Relaxed structures: HfZr2Se3Te3

In HfZr2Se3Te3, every Hf atom was replaced by Ti, Mo or Sn. Each began in the structure of HfZr2Se3Te3, and the atoms and the lattice relaxed within its symmetry.

HfZr2Se3Te3 (P3m1), relaxed in rev-vdW-DF2 (VASP):
{"group": "P3m1", "cell": {"a": 3.823, "c": 19.463}, "sites": [["Hf", "1a", 0, 0, 0.001], ["Se", "1b", "1/3", "2/3", 0.0803], ["Se", "1b", "1/3", "2/3", 0.4162], ["Se", "1c", "2/3", "1/3", 0.9215], ["Te", "1b", "1/3", "2/3", 0.7634], ["Te", "1c", "2/3", "1/3", 0.2402], ["Te", "1c", "2/3", "1/3", 0.5718], ["Zr", "1a", 0, 0, 0.3379], ["Zr", "1a", 0, 0, 0.6676]]}

TiZr2Se3Te3 (P3m1), relaxed in rev-vdW-DF2 (VASP):
{"group": "P3m1", "cell": {"a": 3.764, "c": 19.057}, "sites": [["Se", "1b", "1/3", "2/3", 0.077], ["Se", "1b", "1/3", "2/3", 0.4155], ["Se", "1c", "2/3", "1/3", 0.9249], ["Te", "1b", "1/3", "2/3", 0.7709], ["Te", "1c", "2/3", "1/3", 0.2325], ["Te", "1c", "2/3", "1/3", 0.5726], ["Ti", "1a", 0, 0, 0.0011], ["Zr", "1a", 0, 0, 0.3336], ["Zr", "1a", 0, 0, 0.6718]]}

MoZr2Se3Te3 (P3m1), unstable to distortion according to a learned potential, relaxed in rev-vdW-DF2 (VASP):
{"group": "P3m1", "cell": {"a": 3.699, "c": 19.163}, "sites": [["Mo", "1a", 0, 0, 0.001], ["Se", "1b", "1/3", "2/3", 0.0793], ["Se", "1b", "1/3", "2/3", 0.4158], ["Se", "1c", "2/3", "1/3", 0.9223], ["Te", "1b", "1/3", "2/3", 0.7733], ["Te", "1c", "2/3", "1/3", 0.2301], ["Te", "1c", "2/3", "1/3", 0.5725], ["Zr", "1a", 0, 0, 0.3326], ["Zr", "1a", 0, 0, 0.673]]}

SnZr2Se3Te3 (P3m1), relaxed in rev-vdW-DF2 (VASP):
{"group": "P3m1", "cell": {"a": 3.877, "c": 19.265}, "sites": [["Se", "1b", "1/3", "2/3", 0.0837], ["Se", "1b", "1/3", "2/3", 0.4153], ["Se", "1c", "2/3", "1/3", 0.9175], ["Sn", "1a", 0, 0, 0.0006], ["Te", "1b", "1/3", "2/3", 0.7639], ["Te", "1c", "2/3", "1/3", 0.24], ["Te", "1c", "2/3", "1/3", 0.5728], ["Zr", "1a", 0, 0, 0.3376], ["Zr", "1a", 0, 0, 0.6685]]}

TiZr2Se3Te3 (P3m1), held on the lattice of HfZr2Se3Te3, relaxed in r2SCAN+rVV10 (VASP):
{"group": "P3m1", "cell": {"a": 3.86, "c": 19.628}, "sites": [["Se", "1b", "1/3", "2/3", 0.0718], ["Se", "1b", "1/3", "2/3", 0.4102], ["Se", "1c", "2/3", "1/3", 0.9294], ["Te", "1b", "1/3", "2/3", 0.7657], ["Te", "1c", "2/3", "1/3", 0.2383], ["Te", "1c", "2/3", "1/3", 0.5778], ["Ti", "1a", 0, 0, 0.0007], ["Zr", "1a", 0, 0, 0.334], ["Zr", "1a", 0, 0, 0.672]]}

TiZr2Se3Te3 (P3m1), held on the lattice of HfZr2Se3Te3, relaxed in rev-vdW-DF2 (VASP):
{"group": "P3m1", "cell": {"a": 3.823, "c": 19.462}, "sites": [["Se", "1b", "1/3", "2/3", 0.074], ["Se", "1b", "1/3", "2/3", 0.4124], ["Se", "1c", "2/3", "1/3", 0.9272], ["Te", "1b", "1/3", "2/3", 0.7682], ["Te", "1c", "2/3", "1/3", 0.2357], ["Te", "1c", "2/3", "1/3", 0.5758], ["Ti", "1a", 0, 0, 0.0008], ["Zr", "1a", 0, 0, 0.3338], ["Zr", "1a", 0, 0, 0.6722]]}
